Relaxed structures: Mn3Se4

In Mn3Se4, every Mn atom was replaced by Co or Pd. Each began in the structure of Mn3Se4, and the atoms and the lattice relaxed within its symmetry.

Mn3Se4 (Fd-3m), spin-polarized, relaxed in r2SCAN (our DFT code):
{"group": "Fd-3m", "origin": 2, "cell": {"a": 10.729}, "sites": [["Mn", "8a", 0.125, 0.125, 0.125], ["Mn", "16d", 0, 0, 0.5], ["Se", "32e", 0.0097, 0.0097, 0.7403]]}

Mn3Se4 (Fd-3m), spin-polarized, relaxed in PBEsol (our DFT code):
{"group": "Fd-3m", "origin": 2, "cell": {"a": 10.358}, "sites": [["Mn", "8b", 0.125, 0.125, 0.625], ["Mn", "16c", 0, 0, 0], ["Se", "32e", 0.0084, 0.0084, 0.2416]]}

Mn3Se4 (Fd-3m), spin-polarized, relaxed in BEEF-vdW (VASP):
{"group": "Fd-3m", "origin": 2, "cell": {"a": 10.775}, "sites": [["Mn", "8b", 0.125, 0.125, 0.625], ["Mn", "16c", 0, 0, 0], ["Se", "32e", 0.0094, 0.0094, 0.2406]]}

Mn3Se4 (Fd-3m), spin-polarized, relaxed in HSE06 (our DFT code):
{"group": "Fd-3m", "origin": 2, "cell": {"a": 10.863}, "sites": [["Mn", "8a", 0.125, 0.125, 0.125], ["Mn", "16d", 0, 0, 0.5], ["Se", "32e", 0.0103, 0.0103, 0.7397]]}

Mn3Se4 (Fd-3m), spin-polarized, relaxed in HSE12s (our DFT code):
{"group": "Fd-3m", "origin": 2, "cell": {"a": 10.965}, "sites": [["Mn", "8a", 0.125, 0.125, 0.125], ["Mn", "16d", 0, 0, 0.5], ["Se", "32e", 0.0101, 0.0101, 0.7399]]}

Co3Se4 (Fd-3m), relaxed in r2SCAN (our DFT code):
{"group": "Fd-3m", "origin": 2, "cell": {"a": 9.791}, "sites": [["Co", "8b", 0.125, 0.125, 0.625], ["Co", "16c", 0, 0, 0], ["Se", "32e", 0.0076, 0.0076, 0.2424]]}

Co3Se4 (Fd-3m), relaxed in PBEsol (our DFT code):
{"group": "Fd-3m", "origin": 2, "cell": {"a": 9.679}, "sites": [["Co", "8b", 0.125, 0.125, 0.625], ["Co", "16c", 0, 0, 0], ["Se", "32e", 0.0073, 0.0073, 0.2427]]}

Co3Se4 (Fd-3m), relaxed in BEEF-vdW (VASP):
{"group": "Fd-3m", "origin": 2, "cell": {"a": 9.927}, "sites": [["Co", "8b", 0.125, 0.125, 0.625], ["Co", "16c", 0, 0, 0], ["Se", "32e", 0.0078, 0.0078, 0.2422]]}

Pd3Se4 (Fd-3m), relaxed in PBEsol (our DFT code):
{"group": "Fd-3m", "origin": 2, "cell": {"a": 10.453}, "sites": [["Pd", "8a", 0.125, 0.125, 0.125], ["Pd", "16d", 0, 0, 0.5], ["Se", "32e", 0.0102, 0.0102, 0.7398]]}

Pd3Se4 (Fd-3m), relaxed in BEEF-vdW (VASP):
{"group": "Fd-3m", "origin": 2, "cell": {"a": 10.731}, "sites": [["Pd", "8a", 0.125, 0.125, 0.125], ["Pd", "16d", 0, 0, 0.5], ["Se", "32e", 0.0107, 0.0107, 0.7393]]}

Pd3Se4 (Fd-3m), relaxed in HSE06 (our DFT code):
{"group": "Fd-3m", "origin": 2, "cell": {"a": 10.497}, "sites": [["Pd", "8b", 0.125, 0.125, 0.625], ["Pd", "16c", 0, 0, 0], ["Se", "32e", 0.0113, 0.0113, 0.2387]]}

Pd3Se4 (Fd-3m), relaxed in HSE12s (our DFT code):
{"group": "Fd-3m", "origin": 2, "cell": {"a": 10.479}, "sites": [["Pd", "8b", 0.125, 0.125, 0.625], ["Pd", "16c", 0, 0, 0], ["Se", "32e", 0.0114, 0.0114, 0.2386]]}

Pd3Se4 (Fd-3m), held on the lattice of Mn3Se4, relaxed in r2SCAN (our DFT code):
{"group": "Fd-3m", "origin": 2, "cell": {"a": 10.729}, "sites": [["Pd", "8a", 0.125, 0.125, 0.125], ["Pd", "16d", 0, 0, 0.5], ["Se", "32e", 0.011, 0.011, 0.739]]}

Pd3Se4 (Fd-3m), held on the lattice of Mn3Se4, relaxed in PBEsol (our DFT code):
{"group": "Fd-3m", "origin": 2, "cell": {"a": 10.358}, "sites": [["Pd", "8a", 0.125, 0.125, 0.125], ["Pd", "16d", 0, 0, 0.5], ["Se", "32e", 0.0098, 0.0098, 0.7402]]}

Pd3Se4 (Fd-3m), held on the lattice of Mn3Se4, relaxed in BEEF-vdW (VASP):
{"group": "Fd-3m", "origin": 2, "cell": {"a": 10.775}, "sites": [["Pd", "8a", 0.125, 0.125, 0.125], ["Pd", "16d", 0, 0, 0.5], ["Se", "32e", 0.0109, 0.0109, 0.7391]]}

Pd3Se4 (Fd-3m), held on the lattice of Mn3Se4, relaxed in HSE12s (our DFT code):
{"group": "Fd-3m", "origin": 2, "cell": {"a": 10.965}, "sites": [["Pd", "8b", 0.125, 0.125, 0.625], ["Pd", "16c", 0, 0, 0], ["Se", "32e", 0.015, 0.015, 0.235]]}
